Relaxed structures: SnSi6C3

Shear strain was applied to SnSi6C3 between [100] and [010]. The strain is the decrease of the right angle between them, in hundredths of a radian. Indices refer to the conventional cell of the ordered crystal (Cm). Only the atoms relaxed in the strained cells.

SnSi6C3 (Cm), +1.8% shear strain between [100] and [010], relaxed in r2SCAN:
10
Lattice="-0.0253 -2.8915 0.0002 6.3525 1.5045 -0.0521 1.3715 1.4589 7.5527" pbc="T T T"
C 2.058 0.022 0.384
Sn 5.17 1.504 2.007
Si 1.414 0.018 2.168
C 1.762 -1.432 3.249
Si 3.496 -1.419 3.936
Si 6.83 0.074 4.641
Si 4.377 0.04 5.695
Si 1.218 0.017 6.466
C 3.005 0.033 7.158
Si 5.428 1.469 7.504

SnSi6C3 (Cm), +1.8% shear strain between [100] and [010], relaxed in PBEsol:
10
Lattice="-0.0252 -2.8564 0.0001 6.3403 1.4863 -0.0334 1.3912 1.4412 7.5556" pbc="T T T"
C 2.05 0.022 0.373
Sn 5.176 1.485 2.047
Si 1.427 0.016 2.16
C 1.761 -1.416 3.256
Si 3.481 -1.402 3.96
Si 6.788 0.074 4.634
Si 4.406 0.037 5.707
Si 1.246 0.02 6.466
C 3.036 0.035 7.175
Si 5.45 1.45 7.527

SnSi6C3 (Cm), +3.6% shear strain between [100] and [010], relaxed in r2SCAN:
10
Lattice="-0.0505 -2.8915 0.0004 6.3651 1.5634 -0.0522 1.3841 1.4721 7.5526" pbc="T T T"
C 2.058 0.043 0.385
Sn 5.184 1.565 2.008
Si 1.414 0.035 2.168
C 1.75 -1.419 3.248
Si 3.483 -1.394 3.936
Si 6.83 0.148 4.64
Si 4.376 0.078 5.697
Si 1.218 0.035 6.466
C 3.004 0.067 7.159
Si 5.44 1.492 7.502

SnSi6C3 (Cm), +3.6% shear strain between [100] and [010], relaxed in PBEsol:
10
Lattice="-0.0504 -2.8564 0.0003 6.3529 1.5444 -0.0334 1.4038 1.4542 7.5555" pbc="T T T"
C 2.05 0.042 0.373
Sn 5.189 1.542 2.049
Si 1.427 0.033 2.159
C 1.748 -1.403 3.255
Si 3.467 -1.375 3.961
Si 6.788 0.149 4.634
Si 4.406 0.074 5.707
Si 1.247 0.04 6.465
C 3.036 0.069 7.175
Si 5.462 1.472 7.525

SnSi6C3 (Cm), +5.4% shear strain between [100] and [010], relaxed in r2SCAN:
10
Lattice="-0.0758 -2.8915 0.0006 6.3777 1.6222 -0.0523 1.3967 1.4853 7.5525" pbc="T T T"
C 2.057 0.065 0.385
Sn 5.198 1.622 2.011
Si 1.414 0.052 2.168
C 1.739 -1.406 3.247
Si 3.47 -1.368 3.937
Si 6.83 0.225 4.638
Si 4.376 0.117 5.699
Si 1.219 0.053 6.465
C 3.003 0.101 7.159
Si 5.451 1.517 7.499

SnSi6C3 (Cm), +5.4% shear strain between [100] and [010], relaxed in PBEsol:
10
Lattice="-0.0756 -2.8564 0.0004 6.3655 1.6025 -0.0335 1.4164 1.4673 7.5554" pbc="T T T"
C 2.05 0.062 0.372
Sn 5.202 1.6 2.052
Si 1.426 0.05 2.159
C 1.736 -1.39 3.254
Si 3.452 -1.347 3.963
Si 6.789 0.225 4.634
Si 4.405 0.11 5.707
Si 1.248 0.059 6.465
C 3.035 0.103 7.176
Si 5.475 1.494 7.522
